K3NaBa2Sn2O8 (P1)

This crystal was modelled from K2BaTiO4 (C2/m; itself made from RbYO2 by substitution) by replacing Ti by Sn, then replacing 25% of the K by Na in an ordered pattern.

How was it computed?
Structure relaxed by PBEsol in the program VASP. Also run on that structure: the hybrid HSE06@PBE (GPAW). Relaxed separately: the machine-learned potential MACE-MPA-0.

Computing times, on virtual CPUs of a shared server
Method | k-points | One run
PBEsol (VASP) | 4×5×4 | not given
LAK (VASP) | 4×5×4 | not given
HSE06@PBE (GPAW) | 3×3×2 | 4.7 min on 8 CPUs
MACE-MPA-0 | n/a | under 1 s on 1 CPU
One run is the wall time to compute the 16-atom cell from scratch, at fixed geometry with those k-points, plus any analysis of its bands, orbitals and charges, which differs between methods.

Where are the atoms?
Triclinic, P1 (No. 1), with a = 6.356 Å, b = 6.890 Å, c = 7.366 Å, α = 62.1°, β = 89.7°, γ = 74.3°
O (0.811, 0.999, 0.100), (0.807, 0.496, 0.100), (0.189, 0.512, 0.895), (0.187, 0.002, 0.892), (0.796, 0.449, 0.714), (0.790, 0.939, 0.717), (0.192, 0.064, 0.278), (0.189, 0.559, 0.286)
Na (0.559, 0.708, 0.802)
K (0.499, 0.237, 0.778), (0.492, 0.768, 0.218), (0.491, 0.266, 0.223)
Sn (0.994, 0.252, 0.998), (0.000, 0.752, 0.997)
Ba (0.005, 0.751, 0.501), (0.997, 0.248, 0.501)

What does the calculation predict?
Method | Band gap (eV) | Formation energy (eV/atom) | Volume per atom (Å³) | Bulk modulus (GPa)
PBEsol | 1.56 | −1.844 | 16.99 | n/a
HSE06@PBE | 3.20 | n/a | n/a | n/a
MACE-MPA-0 | n/a | −1.884 | 17.89 | 45

In PBEsol the gap is nearly direct in this ordered cell; the valence edge is mainly O p.

What is known of its stability?
At 0 K, MACE-MPA-0 finds no imaginary vibration in a supercell of 32 atoms. Its PBEsol energy of mixing from K2BaSnO4 and Na2BaSnO4 in the C2/m structure is +8 meV/atom.